Relaxed structures: CaZn

The crystal structure of CaZn was changed from Cmcm to Pmma or CsCl type. The composition was held, and the atoms and the lattice relaxed within each structure's symmetry.

CaZn (Cmcm), relaxed in optB88-vdW (SIESTA):
{"group": "Cmcm", "cell": {"a": 4.093, "b": 11.086, "c": 4.372}, "sites": [["Ca", "4c", 0, 0.1464, 0.75], ["Zn", "4c", 0, 0.4346, 0.75]]}

CaZn (P4/mmm), relaxed in r2SCAN (VASP):
{"group": "P4/mmm", "cell": {"a": 3.643, "c": 3.682}, "sites": [["Ca", "1a", 0, 0, 0], ["Zn", "1d", 0.5, 0.5, 0.5]]}

CaZn (P4/mmm), relaxed in PBEsol (GPAW):
{"group": "P4/mmm", "cell": {"a": 3.599, "c": 3.64}, "sites": [["Ca", "1a", 0, 0, 0], ["Zn", "1d", 0.5, 0.5, 0.5]]}

CaZn (P4/mmm), relaxed in optB88-vdW (SIESTA):
{"group": "P4/mmm", "cell": {"a": 3.562, "c": 3.623}, "sites": [["Ca", "1a", 0, 0, 0], ["Zn", "1d", 0.5, 0.5, 0.5]]}

CaZn (Pm-3m), relaxed in r2SCAN (VASP):
{"group": "Pm-3m", "cell": {"a": 3.654}, "sites": [["Ca", "1a", 0, 0, 0], ["Zn", "1b", 0.5, 0.5, 0.5]]}

CaZn (Pm-3m), relaxed in optB88-vdW (SIESTA):
{"group": "Pm-3m", "cell": {"a": 3.582}, "sites": [["Ca", "1a", 0, 0, 0], ["Zn", "1b", 0.5, 0.5, 0.5]]}
